Relaxed structures: ZrPd6Ga

Biaxial strain was applied to ZrPd6Ga in the (001) plane. Positive strain is tensile. Indices refer to the conventional cell of the ordered crystal (Amm2). On the cubic axes of the simpler crystal in which Ga and Zr aren't told apart, (001) is of the type {110}. The atoms and the rest of the lattice relaxed, so that the only stress is the imposed one.

ZrPd6Ga (Amm2), relaxed in PBEsol:
{"group": "Amm2", "cell": {"a": 7.795, "b": 5.561, "c": 16.651}, "sites": [["Ga", "2a", 0, 0, 0.9947], ["Ga", "2b", 0.5, 0, 0.0029], ["Ga", "2b", 0.5, 0, 0.335], ["Pd", "2a", 0, 0, 0.167], ["Pd", "2a", 0, 0, 0.4996], ["Pd", "2a", 0, 0, 0.8346], ["Pd", "2b", 0.5, 0, 0.1647], ["Pd", "2b", 0.5, 0, 0.4991], ["Pd", "2b", 0.5, 0, 0.8351], ["Pd", "8f", 0.2479, 0.2477, 0.0821], ["Pd", "8f", 0.2527, 0.2495, 0.9172], ["Pd", "8f", 0.2547, 0.2481, 0.2509], ["Zr", "2a", 0, 0, 0.3342], ["Zr", "2a", 0, 0, 0.6686], ["Zr", "2b", 0.5, 0, 0.6634]]}

ZrPd6Ga (Amm2), +0.5% biaxial strain in the (001) plane, relaxed in r2SCAN:
{"group": "Amm2", "cell": {"a": 7.888, "b": 5.63, "c": 16.702}, "sites": [["Ga", "2a", 0, 0, 0.9937], ["Ga", "2b", 0.5, 0, 0.0041], ["Ga", "2b", 0.5, 0, 0.3348], ["Pd", "2a", 0, 0, 0.1668], ["Pd", "2a", 0, 0, 0.4999], ["Pd", "2a", 0, 0, 0.8345], ["Pd", "2b", 0.5, 0, 0.1647], ["Pd", "2b", 0.5, 0, 0.4987], ["Pd", "2b", 0.5, 0, 0.8355], ["Pd", "8f", 0.248, 0.2476, 0.0822], ["Pd", "8f", 0.2523, 0.2496, 0.9171], ["Pd", "8f", 0.2548, 0.2481, 0.2509], ["Zr", "2a", 0, 0, 0.3343], ["Zr", "2a", 0, 0, 0.6688], ["Zr", "2b", 0.5, 0, 0.6632]]}

ZrPd6Ga (Amm2), +0.5% biaxial strain in the (001) plane, relaxed in PBEsol:
{"group": "Amm2", "cell": {"a": 7.834, "b": 5.589, "c": 16.577}, "sites": [["Ga", "2a", 0, 0, 0.9951], ["Ga", "2b", 0.5, 0, 0.0029], ["Ga", "2b", 0.5, 0, 0.3347], ["Pd", "2a", 0, 0, 0.1664], ["Pd", "2a", 0, 0, 0.4999], ["Pd", "2a", 0, 0, 0.8348], ["Pd", "2b", 0.5, 0, 0.1651], ["Pd", "2b", 0.5, 0, 0.4985], ["Pd", "2b", 0.5, 0, 0.8354], ["Pd", "8f", 0.2487, 0.2479, 0.0822], ["Pd", "8f", 0.2521, 0.2496, 0.9172], ["Pd", "8f", 0.2542, 0.2483, 0.2509], ["Zr", "2a", 0, 0, 0.3341], ["Zr", "2a", 0, 0, 0.6685], ["Zr", "2b", 0.5, 0, 0.6636]]}

ZrPd6Ga (Amm2), +1% biaxial strain in the (001) plane, relaxed in r2SCAN:
{"group": "Amm2", "cell": {"a": 7.927, "b": 5.658, "c": 16.63}, "sites": [["Ga", "2a", 0, 0, 0.9941], ["Ga", "2b", 0.5, 0, 0.0041], ["Ga", "2b", 0.5, 0, 0.3344], ["Pd", "2a", 0, 0, 0.166], ["Pd", "2a", 0, 0, 0.5003], ["Pd", "2a", 0, 0, 0.8347], ["Pd", "2b", 0.5, 0, 0.1653], ["Pd", "2b", 0.5, 0, 0.498], ["Pd", "2b", 0.5, 0, 0.8359], ["Pd", "8f", 0.2489, 0.2479, 0.0823], ["Pd", "8f", 0.2515, 0.2497, 0.9171], ["Pd", "8f", 0.2543, 0.2482, 0.2509], ["Zr", "2a", 0, 0, 0.3342], ["Zr", "2a", 0, 0, 0.6687], ["Zr", "2b", 0.5, 0, 0.6633]]}

ZrPd6Ga (Amm2), +1% biaxial strain in the (001) plane, relaxed in PBEsol:
{"group": "Amm2", "cell": {"a": 7.873, "b": 5.617, "c": 16.507}, "sites": [["Ga", "2a", 0, 0, 0.9955], ["Ga", "2b", 0.5, 0, 0.0029], ["Ga", "2b", 0.5, 0, 0.3344], ["Pd", "2a", 0, 0, 0.1657], ["Pd", "2a", 0, 0, 0.5002], ["Pd", "2a", 0, 0, 0.8349], ["Pd", "2b", 0.5, 0, 0.1656], ["Pd", "2b", 0.5, 0, 0.4979], ["Pd", "2b", 0.5, 0, 0.8358], ["Pd", "8f", 0.2494, 0.2482, 0.0823], ["Pd", "8f", 0.2515, 0.2497, 0.9172], ["Pd", "8f", 0.2538, 0.2484, 0.2508], ["Zr", "2a", 0, 0, 0.334], ["Zr", "2a", 0, 0, 0.6685], ["Zr", "2b", 0.5, 0, 0.6638]]}

ZrPd6Ga (Amm2), +1.5% biaxial strain in the (001) plane, relaxed in r2SCAN:
{"group": "Amm2", "cell": {"a": 7.967, "b": 5.686, "c": 16.561}, "sites": [["Ga", "2a", 0, 0, 0.9944], ["Ga", "2b", 0.5, 0, 0.0042], ["Ga", "2b", 0.5, 0, 0.3341], ["Pd", "2a", 0, 0, 0.1652], ["Pd", "2a", 0, 0, 0.5006], ["Pd", "2a", 0, 0, 0.8348], ["Pd", "2b", 0.5, 0, 0.1659], ["Pd", "2b", 0.5, 0, 0.4972], ["Pd", "2b", 0.5, 0, 0.8363], ["Pd", "8f", 0.2499, 0.2482, 0.0824], ["Pd", "8f", 0.2507, 0.2498, 0.9171], ["Pd", "8f", 0.2538, 0.2484, 0.2508], ["Zr", "2a", 0, 0, 0.334], ["Zr", "2a", 0, 0, 0.6686], ["Zr", "2b", 0.5, 0, 0.6635]]}

ZrPd6Ga (Amm2), +1.5% biaxial strain in the (001) plane, relaxed in PBEsol:
{"group": "Amm2", "cell": {"a": 7.912, "b": 5.645, "c": 16.442}, "sites": [["Ga", "2a", 0, 0, 0.9957], ["Ga", "2b", 0.5, 0, 0.0029], ["Ga", "2b", 0.5, 0, 0.3341], ["Pd", "2a", 0, 0, 0.1651], ["Pd", "2a", 0, 0, 0.5004], ["Pd", "2a", 0, 0, 0.8351], ["Pd", "2b", 0.5, 0, 0.1659], ["Pd", "2b", 0.5, 0, 0.4973], ["Pd", "2b", 0.5, 0, 0.8361], ["Pd", "8f", 0.2501, 0.2485, 0.0823], ["Pd", "8f", 0.2509, 0.2498, 0.9171], ["Pd", "8f", 0.2534, 0.2486, 0.2508], ["Zr", "2a", 0, 0, 0.3338], ["Zr", "2a", 0, 0, 0.6685], ["Zr", "2b", 0.5, 0, 0.6639]]}

ZrPd6Ga (Amm2), +1.5% biaxial strain in the (001) plane, other dimensions held, relaxed in r2SCAN:
{"group": "Amm2", "cell": {"a": 7.967, "b": 5.686, "c": 16.779}, "sites": [["Ga", "2a", 0, 0, 0.9932], ["Ga", "2b", 0.5, 0, 0.0046], ["Ga", "2b", 0.5, 0, 0.3347], ["Pd", "2a", 0, 0, 0.1666], ["Pd", "2a", 0, 0, 0.5002], ["Pd", "2a", 0, 0, 0.8343], ["Pd", "2b", 0.5, 0, 0.1651], ["Pd", "2b", 0.5, 0, 0.4983], ["Pd", "2b", 0.5, 0, 0.8356], ["Pd", "8f", 0.2485, 0.2482, 0.0824], ["Pd", "8f", 0.2514, 0.2498, 0.917], ["Pd", "8f", 0.2544, 0.2483, 0.2508], ["Zr", "2a", 0, 0, 0.3343], ["Zr", "2a", 0, 0, 0.6688], ["Zr", "2b", 0.5, 0, 0.6631]]}

ZrPd6Ga (Amm2), +1.5% biaxial strain in the (001) plane, other dimensions held, relaxed in PBEsol:
{"group": "Amm2", "cell": {"a": 7.912, "b": 5.645, "c": 16.651}, "sites": [["Ga", "2a", 0, 0, 0.9949], ["Ga", "2b", 0.5, 0, 0.0031], ["Ga", "2b", 0.5, 0, 0.3346], ["Pd", "2a", 0, 0, 0.1662], ["Pd", "2a", 0, 0, 0.5001], ["Pd", "2a", 0, 0, 0.8347], ["Pd", "2b", 0.5, 0, 0.1654], ["Pd", "2b", 0.5, 0, 0.4982], ["Pd", "2b", 0.5, 0, 0.8355], ["Pd", "8f", 0.2491, 0.2484, 0.0824], ["Pd", "8f", 0.2514, 0.2499, 0.9171], ["Pd", "8f", 0.2538, 0.2485, 0.2508], ["Zr", "2a", 0, 0, 0.3341], ["Zr", "2a", 0, 0, 0.6686], ["Zr", "2b", 0.5, 0, 0.6636]]}
